Relaxed structures: Hf2ZrSe6

Sheets with different numbers of layers were taken from layered Hf2ZrSe6, stacked as in the bulk. Each sheet stands free in vacuum, and its atoms and in-plane lattice relaxed.

A sheet of Hf2ZrSe6 (C2/m), 1 layer, relaxed in PBE+D3(BJ) (VASP):
9
Lattice="9.8662 -0.0146 0 -0.7127 3.6963 0 0 0 16.1897" pbc="T T F"
Se 5.302 1.022 6.51
Se 1.739 2.252 6.508
Se 8.101 3.479 6.519
Zr 3.168 0.611 8.095
Hf 9.505 1.833 8.097
Hf 5.985 3.071 8.092
Se 1.035 0.2 9.679
Se 7.389 1.425 9.67
Se 3.885 2.666 9.682

A sheet of Hf2ZrSe6 (C2/m), 2 layers, relaxed in PBE+D3(BJ) (VASP):
18
Lattice="9.8448 -0.015 0 -0.7113 3.6892 0 0 0 22.2539" pbc="T T F"
Se 5.292 1.02 6.501
Se 1.74 2.249 6.498
Se 8.087 3.472 6.507
Zr 3.163 0.61 8.092
Hf 9.488 1.829 8.087
Hf 5.974 3.065 8.083
Se 1.034 0.199 9.672
Se 7.377 1.422 9.661
Se 3.88 2.661 9.676
Se 5.268 1.016 12.593
Se 1.766 2.254 12.582
Se 8.054 3.466 12.578
Hf 3.157 0.609 14.167
Zr 9.482 1.828 14.162
Hf 5.96 3.062 14.17
Se 3.847 2.655 15.747
Se 1.06 0.204 15.756
Se 7.353 1.418 15.753
